Relaxed structures: SrCuSF

In SrCuSF, one S atom in 8 was replaced by P, As or Bi. All runs used one cell of 32 atoms, in which the atoms and the lattice relaxed.

SrCuSF (P4/nmm), relaxed in r2SCAN:
{"group": "P4/nmm", "origin": 2, "cell": {"a": 3.935, "c": 8.662}, "sites": [["Cu", "2a", 0.25, 0.75, 0], ["F", "2b", 0.25, 0.75, 0.5], ["S", "2c", 0.25, 0.25, 0.8396], ["Sr", "2c", 0.25, 0.25, 0.3308]]}

P substituting for S in SrCuSF (P4/nmm), 1 in 8, spin-polarized, relaxed in r2SCAN:
{"group": "I4mm", "cell": {"a": 7.875, "c": 17.42}, "sites": [["Cu", "8d", 0, 0.2394, 0.4962], ["Cu", "8d", 0, 0.2482, 0.0015], ["F", "8d", 0, 0.2498, 0.7495], ["F", "8d", 0, 0.2529, 0.2499], ["P", "2a", 0, 0, 0.4202], ["S", "2a", 0, 0, 0.9199], ["S", "4b", 0, 0.5, 0.4242], ["S", "8c", 0.2483, 0.2483, 0.0809], ["Sr", "2a", 0, 0, 0.1682], ["Sr", "2a", 0, 0, 0.665], ["Sr", "4b", 0, 0.5, 0.1651], ["Sr", "8c", 0.2498, 0.2498, 0.8339]]}

P substituting for S in SrCuSF (P4/nmm), 1 in 8, spin-polarized, relaxed in PBEsol:
{"group": "I4mm", "cell": {"a": 7.798, "c": 17.2}, "sites": [["Cu", "8d", 0, 0.2418, 0.4972], ["Cu", "8d", 0, 0.249, 0.0012], ["F", "8d", 0, 0.2498, 0.7494], ["F", "8d", 0, 0.2527, 0.2498], ["P", "2a", 0, 0, 0.4202], ["S", "2a", 0, 0, 0.92], ["S", "4b", 0, 0.5, 0.4236], ["S", "8c", 0.2484, 0.2484, 0.0807], ["Sr", "2a", 0, 0, 0.1673], ["Sr", "2a", 0, 0, 0.6642], ["Sr", "4b", 0, 0.5, 0.1644], ["Sr", "8c", 0.25, 0.25, 0.3347]]}

As substituting for S in SrCuSF (P4/nmm), 1 in 8, spin-polarized, relaxed in r2SCAN:
{"group": "I4mm", "cell": {"a": 7.894, "c": 17.453}, "sites": [["As", "2a", 0, 0, 0.4176], ["Cu", "8d", 0, 0.2463, 0.4988], ["Cu", "8d", 0, 0.2485, 0.0015], ["F", "8d", 0, 0.249, 0.7486], ["F", "8d", 0, 0.2536, 0.2499], ["S", "2a", 0, 0, 0.92], ["S", "4b", 0, 0.5, 0.4236], ["S", "8c", 0.2477, 0.2477, 0.0811], ["Sr", "2a", 0, 0, 0.1688], ["Sr", "2a", 0, 0, 0.6637], ["Sr", "4b", 0, 0.5, 0.1652], ["Sr", "8c", 0.2481, 0.2481, 0.8331]]}

As substituting for S in SrCuSF (P4/nmm), 1 in 8, spin-polarized, relaxed in PBEsol:
{"group": "I4mm", "cell": {"a": 7.817, "c": 17.229}, "sites": [["As", "2a", 0, 0, 0.4175], ["Cu", "8d", 0, 0.2483, 0.4998], ["Cu", "8d", 0, 0.2492, 0.0012], ["F", "8d", 0, 0.249, 0.7485], ["F", "8d", 0, 0.2534, 0.2498], ["S", "2a", 0, 0, 0.9202], ["S", "4b", 0, 0.5, 0.4231], ["S", "8c", 0.2477, 0.2477, 0.0808], ["Sr", "2a", 0, 0, 0.168], ["Sr", "2a", 0, 0, 0.6627], ["Sr", "4b", 0, 0.5, 0.1645], ["Sr", "8c", 0.2482, 0.2482, 0.8339]]}

Bi substituting for S in SrCuSF (P4/nmm), 1 in 8, spin-polarized, relaxed in r2SCAN:
{"group": "I4mm", "cell": {"a": 7.965, "c": 17.574}, "sites": [["Bi", "2a", 0, 0, 0.4201], ["Cu", "8d", 0, 0.2462, 0.0023], ["Cu", "8d", 0, 0.2735, 0.5046], ["F", "8d", 0, 0.2463, 0.7455], ["F", "8d", 0, 0.256, 0.2501], ["S", "2a", 0, 0, 0.9195], ["S", "4b", 0, 0.5, 0.4207], ["S", "8c", 0.2445, 0.2445, 0.0821], ["Sr", "2a", 0, 0, 0.171], ["Sr", "2a", 0, 0, 0.6579], ["Sr", "4b", 0, 0.5, 0.1659], ["Sr", "8c", 0.2433, 0.2433, 0.83]]}

Bi substituting for S in SrCuSF (P4/nmm), 1 in 8, spin-polarized, relaxed in PBEsol:
{"group": "I4mm", "cell": {"a": 7.889, "c": 17.349}, "sites": [["Bi", "2a", 0, 0, 0.4198], ["Cu", "8d", 0, 0.2466, 0.0016], ["Cu", "8d", 0, 0.2744, 0.5059], ["F", "8d", 0, 0.2462, 0.7453], ["F", "8d", 0, 0.2558, 0.2502], ["S", "2a", 0, 0, 0.9197], ["S", "4b", 0, 0.5, 0.4204], ["S", "8c", 0.2445, 0.2445, 0.0817], ["Sr", "2a", 0, 0, 0.1702], ["Sr", "2a", 0, 0, 0.6568], ["Sr", "4b", 0, 0.5, 0.1654], ["Sr", "8c", 0.2431, 0.2431, 0.8307]]}
